Tetragonal V2RuB2 from first principles

The starting structure is that of Ta2OsB2 (P4/mnc), with Ta replaced by V, and Os replaced by Ru.

Method
VASP relaxed the atoms and the lattice in PBE, with PBE PAW potentials (B, V_pv, Ru_pv), a 520 eV cutoff, Gaussian smearing of 0.1 eV and 5×5×4 k-points along the computed cell's own vectors. The spins are collinear and spin–orbit coupling is left out, so no moment has an orbital part. An atom's moment is the part within a sphere round it, so the atoms' moments needn't add up to the cell's.

Computing times, on virtual CPUs of a shared Intel Xeon server
Method | k-points | Work | Runs | Total CPU time
PBE (VASP) | 5×5×4 | 1 cell of 20 atoms, relaxed | 4 | 85 min
A total includes any relaxation, mostly from another method's geometry, and further runs for band edges, spin states, other properties or references, whose cells and meshes can differ.

The PBE formation energy is against the pure elements, each relaxed by the same method, and has no fitted corrections. In a test on known compounds, such values lay typically 0.05 eV per atom from measured enthalpies, and over 0.18 in one case of ten. It doesn't show whether the crystal is stable against other compounds.

Structure
The crystal is tetragonal (P4/mnc). Its 20-atom cell in POSCAR format:
V2RuB2
1.0
5.6746 0 0
0 5.6746 0
0 0 6.2976
B V Ru
8 8 4
Direct
0.3864 0.8864 0.25
0.6136 0.1136 0.25
0.1136 0.3864 0.75
0.8864 0.6136 0.75
0.8864 0.6136 0.25
0.1136 0.3864 0.25
0.3864 0.8864 0.75
0.6136 0.1136 0.75
0.6624 0.8169 0.5
0.3376 0.1831 0.5
0.8376 0.3169 0
0.1624 0.6831 0
0.8169 0.3376 0.5
0.1831 0.6624 0.5
0.3169 0.1624 0
0.6831 0.8376 0
0.5 0.5 0.2217
0 0 0.7217
0.5 0.5 0.7783
0 0 0.2783

Spin moments in μB, in the same order of atoms:
PBE: 0.00 0.00 0.00 0.00 0.00 0.00 0.00 0.00 0.00 0.00 0.00 0.00 0.00 0.00 0.00 0.00 0.00 0.00 0.00 0.00

Results
Net spin moment of the 20-atom cell: PBE gives 0.00 μB
Formation energy: PBE gives −0.618 eV/atom
Volume: PBE gives 10.14 Å³ per atom

In PBE the state given has no atom with a moment of 0.1 μB or more, and no gap or one of under 0.1 eV. Its spins started with sizes of 2.5 μB on V. The crystal was first relaxed from a start with parallel spins, and two other patterns of signs were then tried at that geometry. Both ended with much the same moments as the first. An order that wasn't tried may lie lower. The relaxation kept the symmetry of the atoms and their starting spins. Any distortions of under 0.02 Å were then averaged out.